Relaxed structures: Mg3Cd2ZnTe6

A uniaxial stress strained Mg3Cd2ZnTe6 along [001]. Positive strain is tensile. Indices refer to the conventional cell of the ordered crystal (P-4m2). The atoms and the rest of the lattice relaxed, so that the only stress is the imposed one.

Mg3Cd2ZnTe6 (P-4m2), relaxed in PBEsol (GPAW):
{"group": "P-4m2", "cell": {"a": 4.509, "c": 19.208}, "sites": [["Cd", "2e", 0, 0, 0.1704], ["Mg", "1b", 0.5, 0.5, 0], ["Mg", "2f", 0.5, 0.5, 0.3408], ["Te", "2g", 0, 0.5, 0.2565], ["Te", "2g", 0, 0.5, 0.5742], ["Te", "2g", 0, 0.5, 0.9156], ["Zn", "1d", 0, 0, 0.5]]}

Mg3Cd2ZnTe6 (P-4m2), +0.5% uniaxial strain along [001], relaxed in HSE06 (VASP):
{"group": "P-4m2", "cell": {"a": 4.541, "c": 19.454}, "sites": [["Cd", "2e", 0, 0, 0.1704], ["Mg", "1b", 0.5, 0.5, 0], ["Mg", "2f", 0.5, 0.5, 0.3408], ["Te", "2g", 0, 0.5, 0.2576], ["Te", "2g", 0, 0.5, 0.5754], ["Te", "2g", 0, 0.5, 0.9168], ["Zn", "1d", 0, 0, 0.5]]}

Mg3Cd2ZnTe6 (P-4m2), +0.5% uniaxial strain along [001], relaxed in PBEsol (GPAW):
{"group": "P-4m2", "cell": {"a": 4.5, "c": 19.304}, "sites": [["Cd", "2e", 0, 0, 0.1704], ["Mg", "1b", 0.5, 0.5, 0], ["Mg", "2f", 0.5, 0.5, 0.3408], ["Te", "2g", 0, 0.5, 0.2564], ["Te", "2g", 0, 0.5, 0.5742], ["Te", "2g", 0, 0.5, 0.9156], ["Zn", "1d", 0, 0, 0.5]]}

Mg3Cd2ZnTe6 (P-4m2), +0.5% uniaxial strain along [001], relaxed in r2SCAN (VASP):
{"group": "P-4m2", "cell": {"a": 4.538, "c": 19.44}, "sites": [["Cd", "2e", 0, 0, 0.1707], ["Mg", "1b", 0.5, 0.5, 0], ["Mg", "2f", 0.5, 0.5, 0.3412], ["Te", "2g", 0, 0.5, 0.258], ["Te", "2g", 0, 0.5, 0.5748], ["Te", "2g", 0, 0.5, 0.9167], ["Zn", "1d", 0, 0, 0.5]]}

Mg3Cd2ZnTe6 (P-4m2), +1% uniaxial strain along [001], relaxed in HSE06 (VASP):
{"group": "P-4m2", "cell": {"a": 4.532, "c": 19.551}, "sites": [["Cd", "2e", 0, 0, 0.1704], ["Mg", "1b", 0.5, 0.5, 0], ["Mg", "2f", 0.5, 0.5, 0.3408], ["Te", "2g", 0, 0.5, 0.2575], ["Te", "2g", 0, 0.5, 0.5754], ["Te", "2g", 0, 0.5, 0.9167], ["Zn", "1d", 0, 0, 0.5]]}

Mg3Cd2ZnTe6 (P-4m2), +1% uniaxial strain along [001], relaxed in PBEsol (GPAW):
{"group": "P-4m2", "cell": {"a": 4.491, "c": 19.4}, "sites": [["Cd", "2e", 0, 0, 0.1704], ["Mg", "1b", 0.5, 0.5, 0], ["Mg", "2f", 0.5, 0.5, 0.3407], ["Te", "2g", 0, 0.5, 0.2564], ["Te", "2g", 0, 0.5, 0.5742], ["Te", "2g", 0, 0.5, 0.9156], ["Zn", "1d", 0, 0, 0.5]]}

Mg3Cd2ZnTe6 (P-4m2), +1% uniaxial strain along [001], relaxed in r2SCAN (VASP):
{"group": "P-4m2", "cell": {"a": 4.529, "c": 19.537}, "sites": [["Cd", "2e", 0, 0, 0.1707], ["Mg", "1b", 0.5, 0.5, 0], ["Mg", "2f", 0.5, 0.5, 0.3412], ["Te", "2g", 0, 0.5, 0.2579], ["Te", "2g", 0, 0.5, 0.5748], ["Te", "2g", 0, 0.5, 0.9166], ["Zn", "1d", 0, 0, 0.5]]}

Mg3Cd2ZnTe6 (P-4m2), +1.5% uniaxial strain along [001], relaxed in HSE06 (VASP):
{"group": "P-4m2", "cell": {"a": 4.524, "c": 19.648}, "sites": [["Cd", "2e", 0, 0, 0.1704], ["Mg", "1b", 0.5, 0.5, 0], ["Mg", "2f", 0.5, 0.5, 0.3408], ["Te", "2g", 0, 0.5, 0.2575], ["Te", "2g", 0, 0.5, 0.5754], ["Te", "2g", 0, 0.5, 0.9167], ["Zn", "1d", 0, 0, 0.5]]}

Mg3Cd2ZnTe6 (P-4m2), +1.5% uniaxial strain along [001], relaxed in PBEsol (GPAW):
{"group": "P-4m2", "cell": {"a": 4.482, "c": 19.496}, "sites": [["Cd", "2e", 0, 0, 0.1704], ["Mg", "1b", 0.5, 0.5, 0], ["Mg", "2f", 0.5, 0.5, 0.3407], ["Te", "2g", 0, 0.5, 0.2563], ["Te", "2g", 0, 0.5, 0.5742], ["Te", "2g", 0, 0.5, 0.9156], ["Zn", "1d", 0, 0, 0.5]]}

Mg3Cd2ZnTe6 (P-4m2), +1.5% uniaxial strain along [001], relaxed in r2SCAN (VASP):
{"group": "P-4m2", "cell": {"a": 4.52, "c": 19.634}, "sites": [["Cd", "2e", 0, 0, 0.1706], ["Mg", "1b", 0.5, 0.5, 0], ["Mg", "2f", 0.5, 0.5, 0.3412], ["Te", "2g", 0, 0.5, 0.2579], ["Te", "2g", 0, 0.5, 0.5748], ["Te", "2g", 0, 0.5, 0.9166], ["Zn", "1d", 0, 0, 0.5]]}

Mg3Cd2ZnTe6 (P-4m2), +1.5% uniaxial strain along [001], other dimensions held, relaxed in HSE06 (VASP):
{"group": "P-4m2", "cell": {"a": 4.55, "c": 19.648}, "sites": [["Cd", "2e", 0, 0, 0.1704], ["Mg", "1b", 0.5, 0.5, 0], ["Mg", "2f", 0.5, 0.5, 0.3407], ["Te", "2g", 0, 0.5, 0.2574], ["Te", "2g", 0, 0.5, 0.5754], ["Te", "2g", 0, 0.5, 0.9167], ["Zn", "1d", 0, 0, 0.5]]}

Mg3Cd2ZnTe6 (P-4m2), +1.5% uniaxial strain along [001], other dimensions held, relaxed in PBEsol (GPAW):
{"group": "P-4m2", "cell": {"a": 4.509, "c": 19.496}, "sites": [["Cd", "2e", 0, 0, 0.1704], ["Mg", "1b", 0.5, 0.5, 0], ["Mg", "2f", 0.5, 0.5, 0.3407], ["Te", "2g", 0, 0.5, 0.2563], ["Te", "2g", 0, 0.5, 0.5742], ["Te", "2g", 0, 0.5, 0.9155], ["Zn", "1d", 0, 0, 0.5]]}

Mg3Cd2ZnTe6 (P-4m2), +1.5% uniaxial strain along [001], other dimensions held, relaxed in r2SCAN (VASP):
{"group": "P-4m2", "cell": {"a": 4.547, "c": 19.634}, "sites": [["Cd", "2e", 0, 0, 0.1706], ["Mg", "1b", 0.5, 0.5, 0], ["Mg", "2f", 0.5, 0.5, 0.3412], ["Te", "2g", 0, 0.5, 0.2579], ["Te", "2g", 0, 0.5, 0.5748], ["Te", "2g", 0, 0.5, 0.9166], ["Zn", "1d", 0, 0, 0.5]]}
